Relaxed structures: Be3HgZn3S7

In Be3HgZn3S7, every S atom was replaced by Se or Te. Each began in the structure of Be3HgZn3S7, and the atoms and the lattice relaxed within its symmetry.

Be3HgZn3Se7 (R3m), relaxed in PBEsol (VASP):
{"group": "R3m", "cell": {"a": 3.871, "c": 67.404}, "sites": [["Be", "3a", 0, 0, 0.2877], ["Be", "3a", 0, 0, 0.4289], ["Be", "3a", 0, 0, 0.8543], ["Hg", "3a", 0, 0, 0.5688], ["Se", "3a", 0, 0, 0.1053], ["Se", "3a", 0, 0, 0.2551], ["Se", "3a", 0, 0, 0.3962], ["Se", "3a", 0, 0, 0.5304], ["Se", "3a", 0, 0, 0.6803], ["Se", "3a", 0, 0, 0.8215], ["Se", "3a", 0, 0, 0.964], ["Zn", "3a", 0, 0, 0.0001], ["Zn", "3a", 0, 0, 0.1413], ["Zn", "3a", 0, 0, 0.7161]]}

Be3HgZn3Se7 (R3m), relaxed in r2SCAN (VASP):
{"group": "R3m", "cell": {"a": 3.891, "c": 67.829}, "sites": [["Be", "3a", 0, 0, 0.1459], ["Be", "3a", 0, 0, 0.5713], ["Be", "3a", 0, 0, 0.7122], ["Hg", "3a", 0, 0, 0.4312], ["Se", "3a", 0, 0, 0.0357], ["Se", "3a", 0, 0, 0.1786], ["Se", "3a", 0, 0, 0.3197], ["Se", "3a", 0, 0, 0.4696], ["Se", "3a", 0, 0, 0.6039], ["Se", "3a", 0, 0, 0.7447], ["Se", "3a", 0, 0, 0.8946], ["Zn", "3a", 0, 0, 0.2839], ["Zn", "3a", 0, 0, 0.8588], ["Zn", "3a", 0, 0, 0.9998]]}

Be3HgZn3Te7 (R3m), relaxed in PBEsol (VASP):
{"group": "R3m", "cell": {"a": 4.192, "c": 72.501}, "sites": [["Be", "3a", 0, 0, 0.2874], ["Be", "3a", 0, 0, 0.429], ["Be", "3a", 0, 0, 0.855], ["Hg", "3a", 0, 0, 0.5694], ["Te", "3a", 0, 0, 0.1056], ["Te", "3a", 0, 0, 0.2541], ["Te", "3a", 0, 0, 0.3955], ["Te", "3a", 0, 0, 0.5314], ["Te", "3a", 0, 0, 0.6798], ["Te", "3a", 0, 0, 0.8215], ["Te", "3a", 0, 0, 0.9639], ["Zn", "3a", 0, 0, 0], ["Zn", "3a", 0, 0, 0.1417], ["Zn", "3a", 0, 0, 0.7158]]}

Be3HgZn3Te7 (R3m), relaxed in r2SCAN (VASP):
{"group": "R3m", "cell": {"a": 4.226, "c": 73.096}, "sites": [["Be", "3a", 0, 0, 0.1451], ["Be", "3a", 0, 0, 0.5712], ["Be", "3a", 0, 0, 0.7127], ["Hg", "3a", 0, 0, 0.4306], ["Te", "3a", 0, 0, 0.0359], ["Te", "3a", 0, 0, 0.1786], ["Te", "3a", 0, 0, 0.3201], ["Te", "3a", 0, 0, 0.4686], ["Te", "3a", 0, 0, 0.6046], ["Te", "3a", 0, 0, 0.7459], ["Te", "3a", 0, 0, 0.8943], ["Zn", "3a", 0, 0, 0.2842], ["Zn", "3a", 0, 0, 0.8583], ["Zn", "3a", 0, 0, 0.9999]]}

Be3HgZn3Se7 (R3m), held on the lattice of Be3HgZn3S7, relaxed in HSE06 (VASP):
{"group": "R3m", "cell": {"a": 3.694, "c": 64.585}, "sites": [["Be", "3a", 0, 0, 0.1455], ["Be", "3a", 0, 0, 0.5706], ["Be", "3a", 0, 0, 0.7119], ["Hg", "3a", 0, 0, 0.4319], ["Se", "3a", 0, 0, 0.0364], ["Se", "3a", 0, 0, 0.1782], ["Se", "3a", 0, 0, 0.3196], ["Se", "3a", 0, 0, 0.4702], ["Se", "3a", 0, 0, 0.6032], ["Se", "3a", 0, 0, 0.7444], ["Se", "3a", 0, 0, 0.8949], ["Zn", "3a", 0, 0, 0.0004], ["Zn", "3a", 0, 0, 0.2839], ["Zn", "3a", 0, 0, 0.859]]}

Be3HgZn3Se7 (R3m), held on the lattice of Be3HgZn3S7, relaxed in PBEsol (VASP):
{"group": "R3m", "cell": {"a": 3.667, "c": 64.093}, "sites": [["Be", "3a", 0, 0, 0.2885], ["Be", "3a", 0, 0, 0.4295], ["Be", "3a", 0, 0, 0.8545], ["Hg", "3a", 0, 0, 0.5679], ["Se", "3a", 0, 0, 0.105], ["Se", "3a", 0, 0, 0.2558], ["Se", "3a", 0, 0, 0.3967], ["Se", "3a", 0, 0, 0.5296], ["Se", "3a", 0, 0, 0.6804], ["Se", "3a", 0, 0, 0.8216], ["Se", "3a", 0, 0, 0.9638], ["Zn", "3a", 0, 0, 0.1409], ["Zn", "3a", 0, 0, 0.7161], ["Zn", "3a", 0, 0, 0.9997]]}

Be3HgZn3Se7 (R3m), held on the lattice of Be3HgZn3S7, relaxed in r2SCAN (VASP):
{"group": "R3m", "cell": {"a": 3.688, "c": 64.536}, "sites": [["Be", "3a", 0, 0, 0.1457], ["Be", "3a", 0, 0, 0.5707], ["Be", "3a", 0, 0, 0.7116], ["Hg", "3a", 0, 0, 0.4321], ["Se", "3a", 0, 0, 0.0359], ["Se", "3a", 0, 0, 0.1785], ["Se", "3a", 0, 0, 0.3195], ["Se", "3a", 0, 0, 0.4703], ["Se", "3a", 0, 0, 0.6035], ["Se", "3a", 0, 0, 0.7441], ["Se", "3a", 0, 0, 0.8949], ["Zn", "3a", 0, 0, 0.0001], ["Zn", "3a", 0, 0, 0.2839], ["Zn", "3a", 0, 0, 0.8591]]}
